Relaxed structures: WRuO4

Films of WRuO4 with (100) faces were cut to different thicknesses. Each has the bulk's composition, and bare surfaces. Indices refer to the conventional cell of the ordered crystal (Cmmm). On the tetragonal axes of the simpler crystal in which Ru and W aren't told apart, (100) is of the type {110}. The in-plane lattice was held at the bulk's, and all atoms relaxed.

The (100) surface of WRuO4 (Cmmm), 6.8 Å film, relaxed in PBEsol (VASP):
12
Lattice="2.7861 0 0 0 6.8419 0 0 0 19.2927" pbc="T T F"
O 1.393 3.421 6.306
Ru 0 3.421 7.575
O 0 1.351 7.737
O 0 5.491 7.737
W 1.393 0 8.246
O 1.393 3.421 9.254
O 1.393 0 10.038
W 1.393 3.421 11.047
O 0 2.07 11.556
O 0 4.772 11.556
Ru 0 0 11.718
O 1.393 0 12.986

The (100) surface of WRuO4 (Cmmm), 10.1 Å film, relaxed in PBEsol (VASP):
18
Lattice="2.7861 0 0 0 6.8419 0 0 0 22.6751" pbc="T T F"
O 1.393 3.421 6.458
O 0 1.356 7.664
O 0 5.486 7.664
Ru 0 3.421 7.759
W 1.393 0 8.098
O 1.393 3.421 9.398
O 1.393 0 9.9
Ru 0 0 11.338
O 0 1.995 11.338
W 1.393 3.421 11.338
O 0 4.847 11.338
O 1.393 0 12.775
O 1.393 3.421 13.277
W 1.393 0 14.578
Ru 0 3.421 14.916
O 0 1.356 15.011
O 0 5.486 15.011
O 1.393 3.421 16.217
